Crystal record: PtAl7 (P2/m)

PtAl7 was built from AgAl7 (P2/m) by replacing Ag by Pt.

Structure relaxed by r2SCAN in our DFT code. Relaxed separately: the hybrid HSE06 (our DFT code) and PBEsol (our DFT code).

Computing times, on virtual CPUs of a shared AMD EPYC server
Method | k-points | One run
r2SCAN (our DFT code) | 8×13×4 | 46 s on 1 CPU
PBEsol (our DFT code) | 8×13×4 | 34 s on 1 CPU
SCAN (VASP) | 8×13×4 | not given
HSE06 (our DFT code) | 7×11×3 | 68 s on 2 CPUs
HSEsol+SOC (our DFT code) | 7×11×3 | 3.2 min on 12 CPUs
One run is the wall time to compute the 8-atom cell from scratch, at fixed geometry with those k-points, plus any analysis of its bands, orbitals and charges, which differs between methods.

The resistivity is only the part that phonons cause in a perfect, ordered crystal, by the Boltzmann equation with harmonic phonons and no thermal expansion. In tests, half of 74 compounds measured 1.1 to 2 times r2SCAN's value, or 1.2 to 2.1 times PBEsol's, in part from their defects. A quarter measured more, carbides often several times as much, and a few about a third less than was computed. Spin-orbit coupling is left out, and can matter with Pt: in tests with Ta, W, Re, Ir and Pt, leaving it out put the resistivity 4 to 36% low. The mean over directions is the inverse of the mean conductivity, and is near a polycrystal's value. HSE06 tends to make a metal's bands too wide and its moments too large, so a GGA is often nearer to measurement.

The crystal is monoclinic (P2/m). Its primitive cell in extended XYZ format, in Å:
8
Lattice="4.7646 0 0.0107 0 2.8481 0 -1.6434 0 9.0903" pbc="T T T"
Al 2.382 1.424 0.005
Al -0.822 1.424 4.545
Al 1.561 0 4.55
Al -0.049 0 6.83
Al 3.17 0 2.271
Al 0.775 1.424 2.192
Al 2.347 1.424 6.909
Pt 0 0 0

Property | r2SCAN | HSE06 | PBEsol
Formation energy (eV/atom) | −0.245 | −0.275 | −0.235
Volume per atom (Å³) | 15.43 | 15.60 | 15.51
Resistivity from phonons at 300 K (mean over directions), in μΩ cm | 9.49 | n/a | 10.68
Bulk modulus (GPa) | n/a | n/a | 107

It has no band gap in r2SCAN, and the states at the Fermi level are mainly Al p and Al s. It has none in HSE06 or HSEsol+SOC either.

At 0 K, r2SCAN finds no imaginary vibration in a supercell of 240 atoms, though the machine-learned potential MACE-MPA-0 finds it unstable, with imaginary vibration in a supercell of 64 atoms (down to 35i cm⁻¹).